Relaxed structures: MoGeSi

One point defect at a time was put into MoGeSi: Si vacancy; Ge-on-Si antisite; Mo vacancy. The perfect cell has 27 atoms. Its lattice was held, and the atoms relaxed.

A neutral Si vacancy in MoGeSi (I4mm), 27-atom cell, relaxed in PBEsol (VASP):
{"group": "I4mm", "cell": {"a": 9.736, "c": 8.01}, "sites": [["Ge", "2a", 0, 0, 0.3082], ["Ge", "8c", 0.1602, 0.1602, 0.8361], ["Ge", "8d", 0, 0.3346, 0.3336], ["Mo", "2a", 0, 0, 0.6482], ["Mo", "8c", 0.1729, 0.1729, 0.1685], ["Mo", "8d", 0, 0.3344, 0.6641], ["Si", "8c", 0.1661, 0.1661, 0.5007], ["Si", "8d", 0, 0.3269, 0.0068]]}

A neutral Ge-on-Si antisite in MoGeSi (I4mm), 27-atom cell, relaxed in PBEsol (VASP):
{"group": "I4mm", "cell": {"a": 9.736, "c": 8.01}, "sites": [["Ge", "2a", 0, 0, 0.0021], ["Ge", "2a", 0, 0, 0.3328], ["Ge", "8c", 0.1683, 0.1683, 0.8306], ["Ge", "8d", 0, 0.3336, 0.3319], ["Mo", "2a", 0, 0, 0.661], ["Mo", "8c", 0.1676, 0.1676, 0.1644], ["Mo", "8d", 0, 0.3334, 0.6636], ["Si", "8c", 0.1664, 0.1664, 0.505], ["Si", "8d", 0, 0.3332, 0.0055]]}

A neutral Mo vacancy in MoGeSi (I4mm), 27-atom cell, relaxed in PBEsol (VASP):
{"group": "I4mm", "cell": {"a": 9.736, "c": 8.01}, "sites": [["Ge", "2a", 0, 0, 0.674], ["Ge", "8c", 0.1608, 0.1608, 0.1589], ["Ge", "8d", 0, 0.3325, 0.666], ["Mo", "8c", 0.1657, 0.1657, 0.4972], ["Mo", "8d", 0, 0.335, 0.9969], ["Si", "2a", 0, 0, 0.3509], ["Si", "8c", 0.1702, 0.1702, 0.8392], ["Si", "8d", 0, 0.3321, 0.3365]]}
